Relaxed structures: YScTe3

Films of YScTe3 with (010) faces were cut to different thicknesses. Each has the bulk's composition, and bare surfaces. Indices refer to the conventional cell of the ordered crystal (P21/m). The in-plane lattice was held at the bulk's, and all atoms relaxed.

YScTe3 (P21/m), relaxed in PBEsol:
{"group": "P2_1/m", "cell": {"a": 7.163, "b": 4.178, "c": 10.706, "beta": 101.5}, "sites": [["Sc", "2e", 0.2704, 0.75, 0.5086], ["Te", "2e", 0.0393, 0.25, 0.3484], ["Te", "2e", 0.2645, 0.25, 0.9913], ["Te", "2e", 0.4668, 0.25, 0.6653], ["Y", "2e", 0.137, 0.75, 0.149]]}

YScTe3 (P21/m), relaxed in r2SCAN:
{"group": "P2_1/m", "cell": {"a": 7.31, "b": 4.262, "c": 10.923, "beta": 101.7}, "sites": [["Sc", "2e", 0.2704, 0.75, 0.5117], ["Te", "2e", 0.0424, 0.25, 0.3512], ["Te", "2e", 0.2581, 0.25, 0.9958], ["Te", "2e", 0.4711, 0.25, 0.6611], ["Y", "2e", 0.1351, 0.75, 0.1501]]}

The (010) surface of YScTe3 (P21/m), 4.2 Å film, relaxed in HSE06:
10
Lattice="10.9192 -0.0312 0 -1.4752 7.1462 0 0 0 15.0905" pbc="T T F"
Te 4.159 -0.012 5.874
Te 10.076 1.343 6.068
Te 6.153 4.183 6.153
Y 1.659 0.847 7.419
Sc 5.46 1.836 7.534
Sc 3.985 5.279 7.556
Y 7.785 6.268 7.672
Te 3.291 2.932 8.938
Te -0.632 5.772 9.022
Te 6.76 -0.019 9.216

The (010) surface of YScTe3 (P21/m), 4.2 Å film, relaxed in PBEsol:
10
Lattice="10.7055 -0.0008 0 -1.4267 7.0189 0 0 0 15.0905" pbc="T T F"
Te 4.162 0.106 5.789
Te 5.984 4.238 6.165
Te 9.579 1.527 6.471
Y 1.634 0.916 7.264
Sc 5.524 1.822 7.505
Sc 3.755 5.196 7.586
Y 7.645 6.102 7.827
Te -0.3 5.492 8.619
Te 3.295 2.78 8.925
Te 5.116 6.912 9.301

The (010) surface of YScTe3 (P21/m), 4.2 Å film, relaxed in r2SCAN:
10
Lattice="10.9259 -0.0221 0 -1.4701 7.1591 0 0 0 15.0905" pbc="T T F"
Te 4.181 0 5.854
Te 10.042 1.383 6.115
Te 6.176 4.201 6.172
Y 1.667 0.849 7.387
Sc 5.473 1.843 7.535
Sc 3.983 5.294 7.555
Y 7.789 6.288 7.704
Te 3.28 2.936 8.918
Te -0.586 5.754 8.975
Te 5.274 7.137 9.236

The (010) surface of YScTe3 (P21/m), 6.3 Å film, relaxed in HSE06:
15
Lattice="10.9192 -0.0312 0 -1.4752 7.1462 0 0 0 17.1809" pbc="T T F"
Te 6.06 3.747 6.039
Te -0.153 1.283 6.173
Te 3.921 0.504 6.491
Y 8.074 5.905 6.655
Sc 4.121 5.512 6.874
Y 1.525 0.681 8.59
Sc 5.176 2.066 8.59
Te 2.763 3.773 8.59
Te -0.954 4.895 8.59
Te 5.89 7.106 8.59
Sc 4.121 5.512 10.306
Y 8.074 5.905 10.526
Te 3.921 0.504 10.69
Te -0.153 1.283 11.008
Te 6.06 3.747 11.142

The (010) surface of YScTe3 (P21/m), 6.3 Å film, relaxed in PBEsol:
15
Lattice="10.7055 -0.0008 0 -1.4267 7.0189 0 0 0 17.1809" pbc="T T F"
Te 5.978 3.623 6.096
Te -0.218 1.323 6.217
Te 3.804 0.509 6.495
Y 7.962 5.788 6.669
Sc 4.075 5.43 6.897
Y 1.486 0.747 8.59
Sc 5.077 2.03 8.59
Te 2.672 3.737 8.59
Te -0.834 4.81 8.59
Te 5.847 7.007 8.59
Sc 4.075 5.43 10.284
Y 7.962 5.788 10.512
Te 3.804 0.509 10.686
Te -0.218 1.323 10.964
Te 5.978 3.623 11.084

The (010) surface of YScTe3 (P21/m), 6.3 Å film, relaxed in r2SCAN:
15
Lattice="10.9259 -0.0221 0 -1.4701 7.1591 0 0 0 17.1809" pbc="T T F"
Te 6.091 3.746 6.042
Te -0.184 1.317 6.176
Te 3.912 0.483 6.486
Y 8.087 5.927 6.645
Sc 4.14 5.513 6.869
Y 1.513 0.728 8.59
Sc 5.173 2.041 8.59
Te 2.775 3.78 8.59
Te -0.933 4.939 8.59
Te 5.907 7.115 8.59
Sc 4.14 5.513 10.312
Y 8.087 5.927 10.536
Te 3.912 0.483 10.695
Te -0.184 1.317 11.005
Te 6.091 3.746 11.139

The (010) surface of YScTe3 (P21/m), 8.4 Å film, relaxed in HSE06:
20
Lattice="10.9192 -0.0312 0 -1.4752 7.1462 0 0 0 19.2714" pbc="T T F"
Te 9.873 0.953 5.971
Te 5.059 4.222 6.104
Te 3.532 0.552 6.278
Y 7.51 5.654 7.175
Sc 3.327 5.76 7.778
Y 0.997 0.996 8.026
Sc 4.949 2.199 8.117
Te -0.912 5.31 8.722
Te 5.557 7.125 8.935
Te 2.664 3.453 9.33
Te 6.78 3.662 9.941
Te 3.887 -0.01 10.336
Te 10.356 1.805 10.55
Sc 4.495 4.916 11.155
Y 8.447 6.119 11.245
Sc 6.117 1.355 11.494
Y 1.934 1.461 12.097
Te 5.912 6.563 12.994
Te 4.385 2.893 13.167
Te -0.429 6.162 13.3

The (010) surface of YScTe3 (P21/m), 8.4 Å film, relaxed in PBEsol:
20
Lattice="10.7055 -0.0008 0 -1.4267 7.0189 0 0 0 19.2714" pbc="T T F"
Te 9.501 1.02 6.138
Te 4.855 4.185 6.166
Te 3.376 0.608 6.292
Y 7.378 5.462 7.206
Sc 3.098 5.666 7.841
Y 0.925 1.036 8.082
Sc 4.831 2.151 8.161
Te -0.751 5.198 8.682
Te 5.439 6.947 8.921
Te 2.561 3.378 9.441
Te 6.718 3.64 9.83
Te 3.839 0.071 10.35
Te 10.03 1.82 10.589
Sc 4.447 4.867 11.11
Y 8.354 5.982 11.19
Sc 6.181 1.352 11.43
Y 1.9 1.556 12.065
Te 5.902 6.41 12.979
Te 4.424 2.833 13.105
Te -0.222 5.998 13.134

The (010) surface of YScTe3 (P21/m), 8.4 Å film, relaxed in r2SCAN:
20
Lattice="10.9259 -0.0221 0 -1.4701 7.1591 0 0 0 19.2714" pbc="T T F"
Te 9.87 1.01 5.98
Te 5.075 4.245 6.078
Te 3.532 0.554 6.276
Y 7.516 5.692 7.152
Sc 3.35 5.779 7.775
Y 1.002 1.015 8.033
Sc 4.963 2.221 8.094
Te -0.91 5.326 8.696
Te 7.043 0.005 8.918
Te 2.675 3.463 9.318
Te 6.781 3.674 9.953
Te 2.413 7.132 10.354
Te 10.365 1.812 10.575
Sc 4.493 4.916 11.178
Y 8.454 6.122 11.239
Sc 6.106 1.358 11.496
Y 1.939 1.445 12.119
Te 5.924 6.583 12.996
Te 4.381 2.892 13.193
Te -0.414 6.127 13.291
